Relaxed structures: NbWTe4

One point defect at a time was put into NbWTe4: Te vacancy (next to 3 Nb); W-on-Te antisite (next to 3 Nb); Cu interstitial. The perfect cell has 24 atoms. Its lattice was held, and the atoms relaxed.

A neutral Cu interstitial in NbWTe4 (P-6m2), 24-atom cell, relaxed in rev-vdW-DF2 (VASP):
{"group": "P3m1", "cell": {"a": 7.202, "c": 13.895}, "sites": [["Cu", "1a", 0, 0, 0.246], ["Nb", "1c", "2/3", "1/3", 0.9945], ["Nb", "3d", 0.1759, 0.3518, 0.9945], ["Te", "1b", "1/3", "2/3", 0.1374], ["Te", "1b", "1/3", "2/3", 0.8546], ["Te", "1c", "2/3", "1/3", 0.3731], ["Te", "1c", "2/3", "1/3", 0.6362], ["Te", "3d", 0.166, 0.3321, 0.6343], ["Te", "3d", 0.1661, 0.3321, 0.3771], ["Te", "3d", 0.3313, 0.1656, 0.1257], ["Te", "3d", 0.3323, 0.1661, 0.8643], ["W", "1b", "1/3", "2/3", 0.5067], ["W", "3d", 0.3374, 0.1687, 0.5054]]}
